GaAl2N2P (P21)

This crystal was built from GaAl2N2As (P21; itself made from AlN by substitution) by replacing As by P.

How was it computed?
We optimised the atoms and lattice with plane-wave PBE in Quantum ESPRESSO, keeping the symmetry. We then ran the hybrid HSE06@PBE (GPAW) on the result. For comparison we relaxed it with the machine-learned potential PET-OMat-S.

Computing times, on virtual CPUs of a shared server
Method | k-points | One run
PBE (Quantum ESPRESSO) | 5×5×5 | 2.3 min on 4 CPUs
HSE06@PBE (GPAW) | 3×3×3 | not given
PET-OMat-S | n/a | under 1 s on 1 CPU
One run is the wall time to compute the 12-atom cell from scratch, at fixed geometry with those k-points, plus any analysis of its bands, orbitals and charges, which differs between methods.

The formation energy's elemental references include orthorhombic P.

Where are the atoms?
The crystal is monoclinic, P21 (No. 4), with a = 5.858 Å, b = 5.477 Å, c = 5.866 Å, β = 119.5°. Its sites are N 2a (0.851, 0.376, 0.012), 2a (0.158, 0.389, 0.678); Al 2a (0.503, 0.450, 0.725), 2a (0.882, 0.025, 0.042); Ga 2a (0.123, 0.023, 0.662); P 2a (0.497, 0.378, 0.325). Ga has 3 N at 2.00 to 2.01 and 1 P at 2.33 Å.

What is known of its stability?
At 0 K, PET-OMat-S finds no imaginary vibration in a supercell of 24 atoms.

What does the calculation predict?
Band gap (eV): PBE gives 2.58, HSE06@PBE gives 3.60
Formation energy (eV/atom): PBE gives −0.760, PET-OMat-S gives −0.800
Volume per atom (Å³): PBE gives 13.65, PET-OMat-S gives 13.63
Bulk modulus (GPa): PET-OMat-S gives 135
Harmonic-mean electron mass (m_e): PBE gives 0.229

In PBE the gap is direct; the valence edge is mainly P p and N p.